Computed properties of Ta2WVC4 (Amm2)

Ta2WVC4 was modelled from Ta2WMoC4 (Amm2; itself made from WC by substitution) by replacing Mo by V.

The DFT code relaxed the cell in r2SCAN, with the DFT code's soft PAW datasets, plane waves to 500 eV, Gaussian smearing of 0.1 eV. A copy was also relaxed with PBEsol.

Computing times, on virtual CPUs of a shared AMD EPYC server
Method | k-points | One run
r2SCAN | 12×7×7 | 1.7 min on 1 CPU
PBEsol | 12×7×7 | 63 s on 1 CPU
r2SCAN+SOC | 12×7×7 | 3.4 min on 1 CPU
HSE06 | 10×6×6 | 86 s on 4 CPUs
PBEsol+DMFT (w2dynamics) | 14×8×8 | not given
One run is the wall time to compute the 8-atom cell from scratch, at fixed geometry with those k-points, plus any analysis of its bands, orbitals and charges, which differs between methods. DMFT's k-points and times are for primitive cells, which can have fewer atoms, and one run covers its bands and all the iterations of its loop.

The formation energy's elemental references include diamond-cubic C. The resistivity is only the part that phonons cause in a perfect, ordered crystal, by the Boltzmann equation with harmonic phonons and no thermal expansion. In tests, half of 74 compounds measured 1.1 to 2 times r2SCAN's value, or 1.2 to 2.1 times PBEsol's, in part from their defects. A quarter measured more, carbides often several times as much, and a few about a third less than was computed. Spin-orbit coupling is left out, and can matter with Ta or W: in tests with Ta, W, Re, Ir and Pt, leaving it out put the resistivity 4 to 36% low. With a mean free path under about 3 nm a real metal's resistivity begins to saturate. That is left out, and may be why PBEsol puts titanium's and vanadium's about 25% high. Vanadium's is 60% high in r2SCAN, which makes its coupling too strong. The mean over directions is the inverse of the mean conductivity, and is near a polycrystal's value.

The crystal is orthorhombic (Amm2). Its primitive cell in extended XYZ format, in Å:
8
Lattice="2.9647 0 0 0 2.8167 5.1369 0 -2.8167 5.1369" pbc="T T T"
C 1.482 -1.43 4.301
C 0 1.456 6.855
C 1.482 1.43 4.301
C 0 -1.456 6.855
V 1.482 0 2.464
Ta 1.482 0 7.753
Ta 0 0 5.093
W 0 0 0.048

At 0 K, r2SCAN finds no imaginary vibration in a supercell of 128 atoms.

Property | Method and value
Formation energy (eV/atom) | r2SCAN gives −0.227, PBEsol gives −0.201
Volume per atom (Å³) | r2SCAN gives 10.72, PBEsol gives 10.54
Resistivity from phonons at 300 K (mean over directions), in μΩ cm | PBEsol gives 64.5
Bulk modulus (GPa) | PBEsol gives 318

It has no band gap in r2SCAN, and the states at the Fermi level are mainly Ta d and V d. It has none in HSE06 either. Dynamical mean-field theory (PBEsol+DMFT in w2dynamics; U = 4.9 eV and J = 0.64 eV on V d) describes the paramagnet at 600 K. Such results depend on U and J. The paramagnet is a Fermi liquid. It has a mass enhancement of 1.1 and no large unscreened d moment.